Relaxed structures: InSb

Superlattices of InSb and GaSb were built with (001) interfaces. Each has n planes of In and then n of Ga, and n was varied. Each stands free: its atoms and lattice relaxed, so the two kinds of layer share one in-plane lattice. The two pure crystals are given unstrained, in the same structure.

InSb (F-43m), relaxed in SOGGA (VASP):
{"group": "F-43m", "cell": {"a": 6.497}, "sites": [["In", "4a", 0, 0, 0], ["Sb", "4c", 0.25, 0.25, 0.25]]}

InGaSb2 (P-4m2), 1 + 1 superlattice, relaxed in r2SCAN (our DFT code):
{"group": "P-4m2", "cell": {"a": 4.483, "c": 6.363}, "sites": [["Ga", "1a", 0, 0, 0], ["In", "1c", 0.5, 0.5, 0.5], ["Sb", "2g", 0, 0.5, 0.7673]]}

InGaSb2 (P-4m2), 1 + 1 superlattice, relaxed in PBEsol (our DFT code):
{"group": "P-4m2", "cell": {"a": 4.466, "c": 6.324}, "sites": [["Ga", "1a", 0, 0, 0], ["In", "1c", 0.5, 0.5, 0.5], ["Sb", "2g", 0, 0.5, 0.7673]]}

InGaSb2 (P-4m2), 1 + 1 superlattice, relaxed in SOGGA (VASP):
{"group": "P-4m2", "cell": {"a": 4.449, "c": 6.3}, "sites": [["Ga", "1a", 0, 0, 0], ["In", "1c", 0.5, 0.5, 0.5], ["Sb", "2g", 0, 0.5, 0.7675]]}

InGaSb2 (P-4m2), 1 + 1 superlattice, relaxed in LDA (CP2K):
{"group": "P-4m2", "cell": {"a": 4.427, "c": 6.273}, "sites": [["Ga", "1a", 0, 0, 0], ["In", "1c", 0.5, 0.5, 0.5], ["Sb", "2g", 0, 0.5, 0.7671]]}

InGaSb2 (P-4m2), 2 + 2 superlattice, relaxed in r2SCAN (our DFT code):
{"group": "P-4m2", "cell": {"a": 4.49, "c": 12.676}, "sites": [["Ga", "2g", 0, 0.5, 0.1169], ["In", "2g", 0, 0.5, 0.633], ["Sb", "1a", 0, 0, 0], ["Sb", "1d", 0, 0, 0.5], ["Sb", "2f", 0.5, 0.5, 0.2332]]}

InGaSb2 (P-4m2), 2 + 2 superlattice, relaxed in PBEsol (our DFT code):
{"group": "P-4m2", "cell": {"a": 4.478, "c": 12.604}, "sites": [["Ga", "2g", 0, 0.5, 0.117], ["In", "2g", 0, 0.5, 0.633], ["Sb", "1a", 0, 0, 0], ["Sb", "1d", 0, 0, 0.5], ["Sb", "2f", 0.5, 0.5, 0.2331]]}

InGaSb2 (P-4m2), 2 + 2 superlattice, relaxed in SOGGA (VASP):
{"group": "P-4m2", "cell": {"a": 4.461, "c": 12.554}, "sites": [["Ga", "2g", 0, 0.5, 0.1169], ["In", "2g", 0, 0.5, 0.6331], ["Sb", "1a", 0, 0, 0], ["Sb", "1d", 0, 0, 0.5], ["Sb", "2f", 0.5, 0.5, 0.233]]}

InGaSb2 (P-4m2), 3 + 3 superlattice, relaxed in r2SCAN (our DFT code):
{"group": "P-4m2", "cell": {"a": 4.49, "c": 19.009}, "sites": [["Ga", "1b", 0.5, 0.5, 0], ["Ga", "2e", 0, 0, 0.1558], ["In", "1d", 0, 0, 0.5], ["In", "2f", 0.5, 0.5, 0.3225], ["Sb", "2g", 0, 0.5, 0.0779], ["Sb", "2g", 0, 0.5, 0.4112], ["Sb", "2g", 0, 0.5, 0.7667]]}

InGaSb2 (P-4m2), 3 + 3 superlattice, relaxed in PBEsol (our DFT code):
{"group": "P-4m2", "cell": {"a": 4.478, "c": 18.917}, "sites": [["Ga", "1b", 0.5, 0.5, 0], ["Ga", "2e", 0, 0, 0.1559], ["In", "1d", 0, 0, 0.5], ["In", "2f", 0.5, 0.5, 0.3226], ["Sb", "2g", 0, 0.5, 0.0779], ["Sb", "2g", 0, 0.5, 0.4112], ["Sb", "2g", 0, 0.5, 0.7667]]}

InGaSb2 (P-4m2), 3 + 3 superlattice, relaxed in SOGGA (VASP):
{"group": "P-4m2", "cell": {"a": 4.461, "c": 18.843}, "sites": [["Ga", "1b", 0.5, 0.5, 0], ["Ga", "2e", 0, 0, 0.1558], ["In", "1d", 0, 0, 0.5], ["In", "2f", 0.5, 0.5, 0.3224], ["Sb", "2g", 0, 0.5, 0.0779], ["Sb", "2g", 0, 0.5, 0.4112], ["Sb", "2g", 0, 0.5, 0.7669]]}

InGaSb2 (P-4m2), 4 + 4 superlattice, relaxed in r2SCAN (our DFT code):
{"group": "P-4m2", "cell": {"a": 4.491, "c": 25.345}, "sites": [["Ga", "2g", 0, 0.5, 0.1753], ["Ga", "2g", 0, 0.5, 0.9416], ["In", "2g", 0, 0.5, 0.4334], ["In", "2g", 0, 0.5, 0.6997], ["Sb", "1b", 0.5, 0.5, 0], ["Sb", "1c", 0.5, 0.5, 0.5], ["Sb", "2e", 0, 0, 0.1168], ["Sb", "2e", 0, 0, 0.3668], ["Sb", "2f", 0.5, 0.5, 0.2334]]}

InGaSb2 (P-4m2), 4 + 4 superlattice, relaxed in PBEsol (our DFT code):
{"group": "P-4m2", "cell": {"a": 4.478, "c": 25.202}, "sites": [["Ga", "2g", 0, 0.5, 0.1753], ["Ga", "2g", 0, 0.5, 0.9416], ["In", "2g", 0, 0.5, 0.4334], ["In", "2g", 0, 0.5, 0.6997], ["Sb", "1b", 0.5, 0.5, 0], ["Sb", "1c", 0.5, 0.5, 0.5], ["Sb", "2e", 0, 0, 0.1168], ["Sb", "2e", 0, 0, 0.3668], ["Sb", "2f", 0.5, 0.5, 0.2333]]}

InGaSb2 (P-4m2), 4 + 4 superlattice, relaxed in SOGGA (VASP):
{"group": "P-4m2", "cell": {"a": 4.462, "c": 25.102}, "sites": [["Ga", "2g", 0, 0.5, 0.1751], ["Ga", "2g", 0, 0.5, 0.9416], ["In", "2g", 0, 0.5, 0.4333], ["In", "2g", 0, 0.5, 0.6999], ["Sb", "1b", 0.5, 0.5, 0], ["Sb", "1c", 0.5, 0.5, 0.5], ["Sb", "2e", 0, 0, 0.1167], ["Sb", "2e", 0, 0, 0.3667], ["Sb", "2f", 0.5, 0.5, 0.2331]]}

GaSb (F-43m), relaxed in SOGGA (VASP):
{"group": "F-43m", "cell": {"a": 6.085}, "sites": [["Ga", "4a", 0, 0, 0], ["Sb", "4c", 0.25, 0.25, 0.25]]}
